Magnetic moments of Ag2CoVF7 (Imma)

The starting structure is that of Ag2NiFeF7 (Imma), with Fe replaced by V, and Ni replaced by Co.

Method
VASP relaxed the atoms and the lattice in PBE+U, with PBE PAW potentials (F, V_pv, Co, Ag), a 520 eV cutoff, Gaussian smearing of 0.05 eV, U = 3.25 eV on V d, U = 3.32 eV on Co d and 4×4×4 k-points along the computed cell's own vectors. r2SCAN was run once at that geometry, with no U, from the same starting spins. The spins are collinear and spin–orbit coupling is left out, so no moment has an orbital part. An atom's moment is the part within a sphere round it, so the atoms' moments needn't add up to the cell's. In a test, such moments on V to Ni lay typically 0.2 to 0.4 μB from measured ordered moments. In a test, a search of spin orders like the one below ended with antiparallel spins for three in four known antiferromagnets, and with parallel ones for seven in eight ferromagnets.

Computing times, on virtual CPUs of a shared server
Method | k-points | Work | Runs | Total CPU time
PBE+U (VASP) | 4×4×4 | 1 cell of 22 atoms, relaxed | 6 | 17 h
r2SCAN (VASP) | 4×4×4 | 1 cell of 22 atoms, fixed geometry | 1 | 12 h
A total includes any relaxation, mostly from another method's geometry, and further runs for band edges, spin states, other properties or references, whose cells and meshes can differ.

The PBE+U formation energy is against the pure elements, each relaxed by the same method but with no U on V or Co. It includes the fitted corrections of Wang et al. (2021) that the Materials Project uses: −0.462 eV for each F, −1.700 eV for each V and −1.638 eV for each Co. In a test on known compounds, such values lay typically 0.05 eV per atom from measured enthalpies, and over 0.18 in one case of ten. It doesn't show whether the crystal is stable against other compounds.

Structure
The crystal is orthorhombic (Imma). Its 22-atom cell in JSON:
{"lattice_angstrom": [[-3.8108, 5.2983, 3.8674], [3.8108, -5.2983, 3.8674], [3.8108, 5.2983, -3.8674]], "species": ["F", "F", "F", "F", "F", "F", "F", "F", "F", "F", "F", "F", "F", "F", "V", "V", "Co", "Co", "Ag", "Ag", "Ag", "Ag"], "fractional": [[0.8251, 0.7282, 0.0968], [0.1314, 0.7282, 0.4032], [0.5419, 0.6188, 0.3182], [0.8006, 0.2237, 0.1818], [0.8006, 0.6188, 0.5769], [0.5419, 0.2237, 0.9231], [0.4581, 0.7763, 0.0769], [0.1994, 0.3812, 0.4231], [0.1994, 0.7763, 0.8182], [0.4581, 0.3812, 0.6818], [0.5897, 0.8397, 0.75], [0.1749, 0.2718, 0.9032], [0.8686, 0.2718, 0.5968], [0.4103, 0.1603, 0.25], [0.5, 0.0, 0.0], [0.5, 0.5, 0.5], [0.5, 0.5, 0.0], [0.0, 0.5, 0.5], [0.0, 0.0, 0.0], [0.5, 0.0, 0.5], [0.0, 0.5, 0.0], [0.0, 0.0, 0.5]]}

Spin moments in μB, in the same order of atoms:
PBE+U: 0.03 0.03 0.03 0.03 0.03 0.03 0.03 0.03 0.03 0.03 −0.02 0.03 0.03 −0.02 −1.89 −1.89 2.79 2.79 0.00 0.00 0.00 0.00
r2SCAN: 0.04 0.04 0.03 0.03 0.03 0.03 0.03 0.03 0.03 0.03 −0.03 0.04 0.04 −0.03 −1.87 −1.87 2.77 2.77 0.00 0.00 0.00 0.00

Results
Net spin moment of the 22-atom cell: PBE+U gives 2.00 μB, r2SCAN gives 2.00 μB
Formation energy: PBE+U gives −2.271 eV/atom
Volume: PBE+U gives 14.20 Å³ per atom

In PBE+U the state given has antiparallel spins that don't cancel, and a gap at the computed k-points. Its spins started with sizes of 3 μB on V and 4 μB on Co. The crystal was first relaxed from a start with parallel spins, and two other patterns of signs were then tried at that geometry. The lower lay 8 meV per atom of Co or V below the first state, so it was relaxed in its turn and is the one given. The first had parallel spins, with a net moment of 10.00 μB for this cell. So small a difference leaves the true order open. The relaxation kept the symmetry of the atoms and their starting spins. Any distortions of under 0.02 Å were then averaged out.